Relaxed structures: In3GaN4

Biaxial strain was applied to In3GaN4 in the (001) plane. Positive strain is tensile. Indices refer to the conventional cell of the ordered crystal (C2/m). On the cubic axes of the simpler crystal in which Ga and In aren't told apart, (001) is of the type {210}. The atoms and the rest of the lattice relaxed, so that the only stress is the imposed one.

In3GaN4 (C2/m), -1.6% biaxial strain in the (001) plane, relaxed in PBEsol (VASP):
{"group": "C2/m", "cell": {"a": 10.015, "b": 4.509, "c": 9.162, "beta": 116.29}, "sites": [["Ga", "4i", 0.122, 0.5, 0.1834], ["In", "4i", 0.1247, 0, 0.9392], ["In", "4i", 0.1256, 0, 0.4359], ["In", "4i", 0.1275, 0.5, 0.6917], ["N", "4i", 0.1156, 0.5, 0.9464], ["N", "4i", 0.1198, 0.5, 0.4197], ["N", "4i", 0.126, 0, 0.189], ["N", "4i", 0.139, 0, 0.6939]]}

In3GaN4 (C2/m), -0.8% biaxial strain in the (001) plane, relaxed in PBEsol (VASP):
{"group": "C2/m", "cell": {"a": 10.096, "b": 4.546, "c": 9.12, "beta": 116.48}, "sites": [["Ga", "4i", 0.122, 0.5, 0.1832], ["In", "4i", 0.1244, 0, 0.939], ["In", "4i", 0.1259, 0, 0.4362], ["In", "4i", 0.1274, 0.5, 0.6915], ["N", "4i", 0.1157, 0.5, 0.9468], ["N", "4i", 0.1197, 0.5, 0.4193], ["N", "4i", 0.1264, 0, 0.1891], ["N", "4i", 0.1386, 0, 0.6936]]}

In3GaN4 (C2/m), +0.8% biaxial strain in the (001) plane, relaxed in PBEsol (VASP):
{"group": "C2/m", "cell": {"a": 10.26, "b": 4.619, "c": 9.036, "beta": 116.74}, "sites": [["Ga", "4i", 0.1219, 0.5, 0.183], ["In", "4i", 0.1238, 0, 0.9386], ["In", "4i", 0.1265, 0, 0.4368], ["In", "4i", 0.127, 0.5, 0.6913], ["N", "4i", 0.1155, 0.5, 0.9474], ["N", "4i", 0.1195, 0.5, 0.4188], ["N", "4i", 0.1274, 0, 0.1894], ["N", "4i", 0.1377, 0, 0.6932]]}

In3GaN4 (C2/m), +1.6% biaxial strain in the (001) plane, relaxed in PBEsol (VASP):
{"group": "C2/m", "cell": {"a": 10.341, "b": 4.656, "c": 8.994, "beta": 116.82}, "sites": [["Ga", "4i", 0.1217, 0.5, 0.1828], ["In", "4i", 0.1235, 0, 0.9383], ["In", "4i", 0.1268, 0, 0.4371], ["In", "4i", 0.1269, 0.5, 0.6912], ["N", "4i", 0.1153, 0.5, 0.9475], ["N", "4i", 0.1194, 0.5, 0.4186], ["N", "4i", 0.1279, 0, 0.1896], ["N", "4i", 0.1371, 0, 0.6931]]}

In3GaN4 (C2/m), +1.6% biaxial strain in the (001) plane, other dimensions held, relaxed in PBEsol (VASP):
{"group": "C2/m", "cell": {"a": 10.341, "b": 4.656, "c": 9.107, "beta": 116.99}, "sites": [["Ga", "4i", 0.122, 0.5, 0.1827], ["In", "4i", 0.1236, 0, 0.9385], ["In", "4i", 0.1267, 0, 0.4368], ["In", "4i", 0.1269, 0.5, 0.6915], ["N", "4i", 0.1155, 0.5, 0.9478], ["N", "4i", 0.1194, 0.5, 0.4182], ["N", "4i", 0.1278, 0, 0.1895], ["N", "4i", 0.1372, 0, 0.6931]]}
